Relaxed structures: ZrHfO4

Biaxial strain was applied to ZrHfO4 in the (001) plane. Positive strain is tensile. The atoms and the rest of the lattice relaxed, so that the only stress is the imposed one.

ZrHfO4 (I-4m2), -1.5% biaxial strain in the (001) plane, relaxed in PBEsol (VASP):
{"group": "I-4m2", "cell": {"a": 3.927, "c": 10.776}, "sites": [["Hf", "2d", 0, 0.5, 0.75], ["O", "4e", 0, 0, 0.201], ["O", "4f", 0, 0.5, 0.5527], ["Zr", "2a", 0, 0, 0]]}

ZrHfO4 (I-4m2), +1.5% biaxial strain in the (001) plane, relaxed in PBEsol (VASP):
{"group": "I-4m2", "cell": {"a": 4.047, "c": 10.37}, "sites": [["Hf", "2d", 0, 0.5, 0.75], ["O", "4e", 0, 0, 0.2061], ["O", "4f", 0, 0.5, 0.5475], ["Zr", "2a", 0, 0, 0]]}

ZrHfO4 (I-4m2), +3% biaxial strain in the (001) plane, relaxed in PBEsol (VASP):
{"group": "I-4m2", "cell": {"a": 4.106, "c": 10.198}, "sites": [["Hf", "2d", 0, 0.5, 0.75], ["O", "4e", 0, 0, 0.2084], ["O", "4f", 0, 0.5, 0.5453], ["Zr", "2a", 0, 0, 0]]}

ZrHfO4 (I-4m2), +3% biaxial strain in the (001) plane, other dimensions held, relaxed in PBEsol (VASP):
{"group": "I-4m2", "cell": {"a": 4.106, "c": 10.564}, "sites": [["Hf", "2d", 0, 0.5, 0.75], ["O", "4e", 0, 0, 0.2042], ["O", "4f", 0, 0.5, 0.5495], ["Zr", "2a", 0, 0, 0]]}
